Relaxed structures: K4ZnP2

In K4ZnP2, one K atom in 16 (10-fold site) was replaced by Sr, Ba or Eu. All runs used one cell of 28 atoms, in which the atoms and the lattice relaxed.

K4ZnP2 (R-3m), relaxed in RPBE (SIESTA):
{"group": "R-3m", "cell": {"a": 5.706, "c": 26.72}, "sites": [["K", "6c", 0, 0, 0.2085], ["K", "6c", 0, 0, 0.3846], ["P", "6c", 0, 0, 0.0842], ["Zn", "3a", 0, 0, 0]]}

Sr substituting for K (10-fold site) in K4ZnP2 (R-3m), 1 in 16, relaxed in PBEsol (our DFT code):
{"group": "R3m", "cell": {"a": 11.14, "c": 25.673}, "sites": [["K", "3a", 0, 0, 0.2076], ["K", "3a", 0, 0, 0.387], ["K", "3a", 0, 0, 0.6182], ["K", "9b", 0.0038, 0.5019, 0.7922], ["K", "9b", 0.009, 0.5045, 0.2113], ["K", "9b", 0.1669, 0.3338, 0.9433], ["K", "9b", 0.1703, 0.3407, 0.7153], ["P", "3a", 0, 0, 0.0801], ["P", "3a", 0, 0, 0.9079], ["P", "9b", 0.0013, 0.5006, 0.9173], ["P", "9b", 0.1774, 0.3548, 0.4221], ["Sr", "3a", 0, 0, 0.792], ["Zn", "3a", 0, 0, 0.9942], ["Zn", "9b", 0.1688, 0.3375, 0.3362]]}

Sr substituting for K (10-fold site) in K4ZnP2 (R-3m), 1 in 16, relaxed in r2SCAN (our DFT code):
{"group": "R3m", "cell": {"a": 11.251, "c": 25.869}, "sites": [["K", "3a", 0, 0, 0.2075], ["K", "3a", 0, 0, 0.387], ["K", "3a", 0, 0, 0.6184], ["K", "9b", 0.0038, 0.5019, 0.7922], ["K", "9b", 0.0092, 0.5046, 0.2113], ["K", "9b", 0.1668, 0.3336, 0.9436], ["K", "9b", 0.1703, 0.3406, 0.7145], ["P", "3a", 0, 0, 0.0793], ["P", "3a", 0, 0, 0.9085], ["P", "9b", 0.0012, 0.5006, 0.9181], ["P", "9b", 0.1774, 0.3548, 0.4216], ["Sr", "3a", 0, 0, 0.7921], ["Zn", "3a", 0, 0, 0.9941], ["Zn", "9b", 0.1687, 0.3374, 0.3363]]}

Ba substituting for K (10-fold site) in K4ZnP2 (R-3m), 1 in 16, relaxed in PBEsol (our DFT code) (doubtful):
{"group": "R3m", "cell": {"a": 11.167, "c": 25.854}, "sites": [["Ba", "3a", 0, 0, 0.7914], ["K", "3a", 0, 0, 0.2077], ["K", "3a", 0, 0, 0.3866], ["K", "3a", 0, 0, 0.6163], ["K", "9b", 0.0031, 0.5015, 0.7924], ["K", "9b", 0.0097, 0.5049, 0.211], ["K", "9b", 0.1672, 0.3344, 0.9445], ["K", "9b", 0.1708, 0.3415, 0.7151], ["P", "3a", 0, 0, 0.0815], ["P", "3a", 0, 0, 0.9106], ["P", "9b", 0.0007, 0.5003, 0.9171], ["P", "9b", 0.1726, 0.3452, 0.421], ["Zn", "3a", 0, 0, 0.9963], ["Zn", "9b", 0.1685, 0.337, 0.3355]]}

Ba substituting for K (10-fold site) in K4ZnP2 (R-3m), 1 in 16, relaxed in r2SCAN (our DFT code):
{"group": "R3m", "cell": {"a": 11.284, "c": 26.063}, "sites": [["Ba", "3a", 0, 0, 0.7914], ["K", "3a", 0, 0, 0.2076], ["K", "3a", 0, 0, 0.3863], ["K", "3a", 0, 0, 0.616], ["K", "9b", 0.003, 0.5015, 0.7925], ["K", "9b", 0.0097, 0.5048, 0.2109], ["K", "9b", 0.1672, 0.3344, 0.945], ["K", "9b", 0.1708, 0.3416, 0.7145], ["P", "3a", 0, 0, 0.081], ["P", "3a", 0, 0, 0.9115], ["P", "9b", 0.0006, 0.5003, 0.9179], ["P", "9b", 0.1722, 0.3445, 0.4204], ["Zn", "3a", 0, 0, 0.9965], ["Zn", "9b", 0.1685, 0.337, 0.3355]]}

Ba substituting for K (10-fold site) in K4ZnP2 (R-3m), 1 in 16, relaxed in RPBE (SIESTA):
{"group": "R3m", "cell": {"a": 11.486, "c": 26.658}, "sites": [["Ba", "3a", 0, 0, 0.7935], ["K", "3a", 0, 0, 0.2117], ["K", "3a", 0, 0, 0.3899], ["K", "3a", 0, 0, 0.6224], ["K", "9b", 0.0062, 0.5031, 0.7911], ["K", "9b", 0.0164, 0.5082, 0.2102], ["K", "9b", 0.1678, 0.3356, 0.9448], ["K", "9b", 0.1701, 0.3403, 0.713], ["P", "3a", 0, 0, 0.0809], ["P", "3a", 0, 0, 0.9114], ["P", "9b", 0.1681, 0.3362, 0.2503], ["P", "9b", 0.176, 0.352, 0.4201], ["Zn", "3a", 0, 0, 0.9964], ["Zn", "9b", 0.0041, 0.502, 0.0017]]}

Eu substituting for K (10-fold site) in K4ZnP2 (R-3m), 1 in 16, spin-polarized, relaxed in PBEsol (our DFT code):
{"group": "R3m", "cell": {"a": 11.132, "c": 25.543}, "sites": [["Eu", "3a", 0, 0, 0.7921], ["K", "3a", 0, 0, 0.2072], ["K", "3a", 0, 0, 0.3858], ["K", "3a", 0, 0, 0.62], ["K", "9b", 0.0001, 0.5001, 0.6089], ["K", "9b", 0.0036, 0.5018, 0.7921], ["K", "9b", 0.0093, 0.5046, 0.2118], ["K", "9b", 0.1702, 0.3404, 0.7157], ["P", "3a", 0, 0, 0.079], ["P", "3a", 0, 0, 0.9056], ["P", "9b", 0.0018, 0.5009, 0.9176], ["P", "9b", 0.1807, 0.3614, 0.4231], ["Zn", "3a", 0, 0, 0.9926], ["Zn", "9b", 0.1692, 0.3384, 0.3368]]}

Eu substituting for K (10-fold site) in K4ZnP2 (R-3m), 1 in 16, spin-polarized, relaxed in r2SCAN (our DFT code):
{"group": "R3m", "cell": {"a": 11.245, "c": 25.77}, "sites": [["Eu", "3a", 0, 0, 0.7922], ["K", "3a", 0, 0, 0.2073], ["K", "3a", 0, 0, 0.3863], ["K", "3a", 0, 0, 0.6198], ["K", "9b", 0.0002, 0.5001, 0.6094], ["K", "9b", 0.0038, 0.5019, 0.7921], ["K", "9b", 0.0092, 0.5046, 0.2116], ["K", "9b", 0.1701, 0.3402, 0.715], ["P", "3a", 0, 0, 0.0786], ["P", "3a", 0, 0, 0.9069], ["P", "9b", 0.0015, 0.5008, 0.9182], ["P", "9b", 0.1795, 0.3591, 0.4223], ["Zn", "3a", 0, 0, 0.993], ["Zn", "9b", 0.169, 0.3379, 0.3367]]}
